Relaxed structures: GeSb2Te4

In GeSb2Te4 at 3 GPa, every Sb atom was replaced by P, Sc or Ga. Each began in the structure of GeSb2Te4, and the atoms and the lattice relaxed at 3 GPa within its symmetry.

GeP2Te4 (I-4m2), at 3 GPa, relaxed in PBEsol (VASP):
{"group": "I-4m2", "cell": {"a": 5.533, "c": 11.066}, "sites": [["Ge", "2a", 0, 0, 0], ["P", "2b", 0, 0, 0.5], ["P", "2d", 0, 0.5, 0.75], ["Te", "4e", 0, 0, 0.2556], ["Te", "4f", 0, 0.5, 0.5001]]}

GeSc2Te4 (I-4m2), at 3 GPa, relaxed in PBEsol (VASP):
{"group": "I-4m2", "cell": {"a": 5.73, "c": 11.329}, "sites": [["Ge", "2a", 0, 0, 0], ["Sc", "2b", 0, 0, 0.5], ["Sc", "2d", 0, 0.5, 0.75], ["Te", "4e", 0, 0, 0.2519], ["Te", "4f", 0, 0.5, 0.0056]]}

GeGa2Te4 (I-4m2), at 3 GPa, relaxed in PBEsol (VASP):
{"group": "I-4m2", "cell": {"a": 5.647, "c": 11.036}, "sites": [["Ga", "2b", 0, 0, 0.5], ["Ga", "2d", 0, 0.5, 0.75], ["Ge", "2a", 0, 0, 0], ["Te", "4e", 0, 0, 0.2524], ["Te", "4f", 0, 0.5, 0.0014]]}
